PbHgS2 (Amm2)

This crystal was derived from PbCdSe2 (Cm; itself made from InSe by substitution) by replacing Se by S, then replacing Cd by Hg.

We optimised the atoms and lattice with plane-wave rev-vdW-DF2 in VASP, keeping the symmetry.

Computing times, on virtual CPUs of a shared server
Method | k-points | One run
rev-vdW-DF2 (VASP) | 10×10×11 | 2.1 min on 4 CPUs
r2SCAN+rVV10 (VASP) | 10×10×11 | 9.6 min on 6 CPUs
One run is the wall time to compute the 4-atom cell from scratch, at fixed geometry with those k-points, plus any analysis of its bands, orbitals and charges, which differs between methods.

A machine-learned potential finds that this structure, once disturbed, distorts and gains at least 62 meV per atom. The density of states is a broadened average over interpolated bands, and can be 20% or more from the value at the Fermi level itself. The formation energy's elemental references include the S8 molecule. The Fermi velocity is from interpolated bands, which at times puts it 10 to 20% too low.

data_PbHgS2
_symmetry_space_group_name_H-M 'Amm2'
_symmetry_Int_Tables_number 38
_cell_length_a 3.896
_cell_length_b 3.789
_cell_length_c 13.411
_cell_angle_alpha 90
_cell_angle_beta 90
_cell_angle_gamma 90
loop_
_atom_site_label
_atom_site_fract_x
_atom_site_fract_y
_atom_site_fract_z
S1 0 0 0.6601
S2 0.5 0 0.4049
Hg1 0 0 0.8505
Pb1 0.5 0 0.0844

Property | rev-vdW-DF2
Formation energy (eV/atom) | −0.282
Volume per atom (Å³) | 24.75
Density of states at E_F (states/eV per atom) | 0.34
Mean Fermi velocity (10⁵ m/s) | 3.8

It has no band gap in rev-vdW-DF2, and the states at the Fermi level are mainly S p. Local-orbital vdW-DF-cx in the program SIESTA disagrees on the formation energy, giving −0.540 eV/atom.